Relaxed structures: BaI2O6

In BaI2O6, one Ba atom in 4 was replaced by K, Cs or La. All runs used one cell of 36 atoms, in which the atoms and the lattice relaxed.

BaI2O6 (C2/c), relaxed in r2SCAN:
{"group": "C2/c", "cell": {"a": 12.557, "b": 7.989, "c": 8.538, "beta": 128.64}, "sites": [["Ba", "4e", 0, 0.1358, 0.25], ["I", "8f", 0.1821, 0.4706, 0.6917], ["O", "8f", 0.0829, 0.3392, 0.0782], ["O", "8f", 0.1472, 0.0577, 0.6523], ["O", "8f", 0.1834, 0.4009, 0.4905]]}

BaI2O6 (C2/c), relaxed in PBEsol:
{"group": "C2/c", "cell": {"a": 12.396, "b": 7.935, "c": 8.357, "beta": 128.63}, "sites": [["Ba", "4e", 0, 0.1341, 0.25], ["I", "8f", 0.179, 0.4711, 0.6872], ["O", "8f", 0.0745, 0.3383, 0.0655], ["O", "8f", 0.1483, 0.0642, 0.6576], ["O", "8f", 0.1818, 0.4018, 0.4803]]}

K substituting for Ba in BaI2O6 (C2/c), 1 in 4, relaxed in r2SCAN:
36
Lattice="0 7.8852 0 -5.2573 0 6.5342 7.3671 0 6.665" pbc="T T T"
O 1.074 0.513 1.047
I 1.333 3.796 1.245
Ba -1.314 6.878 1.634
O 3.043 1.289 2.86
O -0.296 4.688 3.09
O 1.246 7.144 3.421
O -2.024 2.644 3.705
O 4.745 3.35 4.448
O -1.569 7.363 4.353
I -1.303 4.112 4.49
I 4.972 0.169 4.559
Ba -3.943 1.031 4.901
K 2.369 4.946 4.966
I -0.233 0.169 5.373
O -0.006 3.35 5.484
O 6.763 2.644 6.227
O 0.403 6.568 6.171
O -2.89 3.196 6.401
O 3.492 7.144 6.511
O -1.316 0.775 6.711
O 5.035 4.688 6.842
O -4.59 5.289 6.997
O 1.695 1.289 7.072
O 2.061 4.503 7.715
I 2.372 7.674 7.834
Ba -0.259 2.932 8.233
I -2.89 7.674 8.633
I 3.406 3.796 8.687
O -2.58 4.503 8.751
O 3.664 0.513 8.885
O 4.071 5.289 9.469
O 0.797 0.775 9.755
O 2.371 3.196 10.066
O -0.922 6.568 10.295
I 0.784 4.112 11.976
O 1.05 7.363 12.113

K substituting for Ba in BaI2O6 (C2/c), 1 in 4, relaxed in PBEsol:
36
Lattice="0 7.6537 0 -5.1946 0 6.3894 7.3596 0 6.582" pbc="T T T"
O 1.083 0.569 1.089
I 1.302 3.672 1.169
Ba -1.299 6.74 1.597
O 3.081 1.303 2.916
O -0.255 4.532 2.937
O -2.041 2.524 3.529
O 1.234 6.958 3.46
I -1.302 3.989 4.348
O -1.521 7.069 4.336
O 4.766 3.171 4.448
I 4.938 0.18 4.451
Ba -3.896 0.922 4.792
K 2.381 4.713 4.888
I -0.176 0.18 5.325
O -0.003 3.171 5.328
I 6.065 3.989 5.428
O 6.803 2.524 6.248
O -2.829 3.108 6.16
O 0.51 6.363 6.156
O 3.529 6.958 6.317
O -1.287 0.737 6.69
O -4.604 5.149 6.739
O 5.017 4.532 6.839
O 1.681 1.303 6.861
O 2.11 4.459 7.671
I 2.372 7.453 7.651
Ba -0.216 2.919 8.083
O -2.543 4.459 8.495
I -2.805 7.453 8.515
I 3.461 3.672 8.607
O 3.679 0.569 8.688
O 4.171 5.149 9.427
O 0.854 0.737 9.476
O 2.397 3.108 10.006
O -0.943 6.363 10.01
O 1.089 7.069 11.83

Cs substituting for Ba in BaI2O6 (C2/c), 1 in 4, relaxed in r2SCAN:
36
Lattice="0 7.7165 0 -5.4011 0 6.6079 7.5748 0 6.7451" pbc="T T T"
O 1.126 0.541 1.062
Ba -1.35 6.761 1.652
I 2.404 7.57 2.159
O 3.098 1.371 2.873
O -0.32 4.555 3.137
O 1.263 7.083 3.477
O -2.129 2.552 3.674
O -1.597 7.18 4.443
I -1.404 4.006 4.487
Ba -4.051 0.915 4.956
Cs 2.437 4.519 5.025
I -0.284 0.17 5.486
O -0.2 3.177 5.549
O -3.088 3.122 6.317
O 0.393 6.42 6.278
O 7.003 2.552 6.375
O 3.612 7.083 6.572
O -1.362 0.749 6.837
O 5.194 4.555 6.912
O -4.793 5.187 7.038
O 1.776 1.371 7.176
I -4.021 3.709 7.759
I 2.471 7.57 7.89
O 2.097 4.491 8.058
Ba -0.263 2.932 8.329
O -2.624 4.491 8.599
I 3.494 3.709 8.898
O 3.748 0.541 8.987
O 4.266 5.187 9.619
O 0.835 0.749 9.82
O 2.561 3.122 10.34
O -0.919 6.42 10.379
O -0.327 3.177 11.108
I -0.243 0.17 11.171
I 0.877 4.006 12.17
O 1.071 7.18 12.214

Cs substituting for Ba in BaI2O6 (C2/c), 1 in 4, relaxed in PBEsol:
36
Lattice="0 7.4005 0 -5.3037 0 6.4063 7.6318 0 6.6976" pbc="T T T"
O 1.177 0.587 1.137
Ba -1.326 6.593 1.602
I 2.475 7.256 2.217
O 3.188 1.372 2.972
O -0.259 4.377 2.954
O -2.127 2.41 3.449
O 1.315 6.808 3.559
I -1.375 3.85 4.313
O -1.507 6.831 4.418
O 5.145 2.938 4.561
Ba -3.978 0.769 4.805
Cs 2.49 4.192 4.95
O -0.165 2.938 5.339
I -0.167 0.166 5.443
I 6.355 3.85 5.588
O -2.991 2.984 6.041
O 0.528 6.094 6.257
O 3.665 6.808 6.342
O 7.107 2.41 6.452
O -4.758 5.018 6.714
O -1.256 0.704 6.831
O 1.791 1.372 6.929
O 5.239 4.377 6.947
I -3.961 3.55 7.491
I 2.505 7.256 7.683
O 2.243 4.415 8.004
Ba -0.162 2.934 8.154
O -2.566 4.415 8.303
O 3.803 0.587 8.764
I 3.637 3.55 8.817
O 0.932 0.704 9.476
O 4.434 5.018 9.593
O -0.851 6.094 10.05
O 2.667 2.984 10.266
I -0.157 0.166 10.864
O 1.183 6.831 11.889

La substituting for Ba in BaI2O6 (C2/c), 1 in 4, relaxed in r2SCAN:
36
Lattice="0 8.1693 0 -5.0643 0 6.4126 7.2027 0 6.6251" pbc="T T T"
O 1.036 0.381 1.073
I 1.196 3.874 1.399
Ba -1.266 7.047 1.603
O 2.494 4.424 2.579
O 3.037 1.16 2.877
O -0.298 4.999 3.157
O 1.426 7.221 3.398
O -1.925 2.895 3.754
O -1.52 7.806 4.179
O 4.48 3.806 4.373
I 4.787 0.209 4.647
I -1.301 4.398 4.566
Ba -3.798 1.187 4.809
La 2.335 5.367 4.916
I -0.117 0.209 5.184
O 0.19 3.806 5.458
O 0.42 6.787 5.952
O 6.596 2.895 6.077
O 3.245 7.221 6.434
O -1.198 0.769 6.558
O -2.664 3.266 6.569
O 4.968 4.999 6.674
O 1.634 1.16 6.954
O -4.292 5.417 6.954
O 2.176 4.424 7.252
I 2.225 7.857 7.847
Ba -0.197 2.906 8.122
I 3.475 3.874 8.433
I -2.619 7.857 8.397
O 3.635 0.381 8.758
O 3.898 5.417 9.29
O 0.805 0.769 9.686
O 2.27 3.266 9.675
O -0.814 6.787 10.292
I 0.907 4.398 11.678
O 1.126 7.806 12.065

La substituting for Ba in BaI2O6 (C2/c), 1 in 4, relaxed in PBEsol:
36
Lattice="0 8.1266 0 -4.9798 0 6.2718 7.1353 0 6.5213" pbc="T T T"
O 1.011 0.429 1.088
I 1.176 3.875 1.335
Ba -1.245 7.021 1.568
O 2.506 4.444 2.497
O 3.037 1.155 2.911
O -0.26 4.957 3.023
O 1.382 7.188 3.401
O -1.933 2.877 3.59
O -1.515 7.699 4.134
O 4.432 3.761 4.327
I -1.294 4.372 4.448
I 4.736 0.182 4.543
Ba -3.735 1.171 4.704
La 2.323 5.317 4.829
I -0.091 0.182 5.114
O 0.213 3.761 5.33
O 0.453 6.724 5.93
O 6.578 2.877 6.067
O -2.569 3.275 6.348
O 3.263 7.188 6.256
O -1.198 0.756 6.495
O 4.906 4.957 6.634
O 1.608 1.155 6.746
O -4.234 5.416 6.715
O 2.139 4.444 7.16
I 2.215 7.82 7.683
Ba -0.167 2.91 7.964
I -2.549 7.82 8.245
I 3.469 3.875 8.323
O 3.635 0.429 8.569
O 3.9 5.416 9.214
O 0.864 0.756 9.434
O 2.234 3.275 9.581
O -0.787 6.724 9.999
I 0.959 4.372 11.481
O 1.181 7.699 11.795
